Zn3CdHg2S6 (P1)

This crystal was built from ZnS (P63mc) by replacing 50% of the Zn by Hg in an ordered pattern, then replacing 33.3% of the Hg by Cd in an ordered pattern.

Method
The geometry is from r2SCAN (VASP, 450 eV cutoff). Single-point runs followed with the hybrid HSE06@PBE (GPAW). Values from PBE (VASP) follow a separate relaxation.

Computing times, on virtual CPUs of a shared server
Method | k-points | One run
r2SCAN (VASP) | 5×5×4 | not given
r2SCAN (GPAW) | 5×5×4 | 17 min on 8 CPUs
PBE (VASP) | 5×5×4 | not given
GLLB-SC (GPAW) | 5×5×4 | 1.8 min on 6 CPUs
HSE06@PBE (GPAW) | 3×3×2 | 3.6 min on 4 CPUs
One run is the wall time to compute the 12-atom cell from scratch, at fixed geometry with those k-points, plus any analysis of its bands, orbitals and charges, which differs between methods.

Spin-orbit coupling is left out of the properties listed below, though the crystal holds Hg. The formation energy's elemental references include the S8 molecule.

Structure
The crystal is triclinic (P1). Its primitive cell in POSCAR format:
Zn3CdHg2S6
1.0
0.0032 -6.9096 -0.0007
-5.9819 3.4576 0.0036
0.0035 -0.0006 -6.5289
S Zn Cd Hg
6 3 1 2
Direct
0.6411 0.9748 0.6415
0.0003 0.6918 0.6092
0.3572 0.3339 0.6045
0.6688 0.6898 0.1435
0.9785 0.3134 0.1076
0.3544 0.997 0.1436
0.6593 0.9923 0.0014
0.6671 0.6745 0.5013
0.3406 0.9998 0.5014
0.9999 0.6744 0.9983
0.3425 0.3326 0.996
0.9904 0.3256 0.5017

Properties
Method | Band gap (eV) | Formation energy (eV/atom) | Volume per atom (Å³) | Harmonic-mean electron mass (m_e)
r2SCAN | 1.34 | −0.680 | 22.48 | 0.145
HSE06@PBE | 1.93 | n/a | n/a | n/a
PBE | 0.86 | −0.537 | 23.19 | 0.106

In r2SCAN the gap is direct in this ordered cell; the valence edge is mainly S p; the conduction edge is mainly S s and Hg s.

Stability
At 0 K, the machine-learned potential PET-OMat-S finds no imaginary vibration at the zone centre.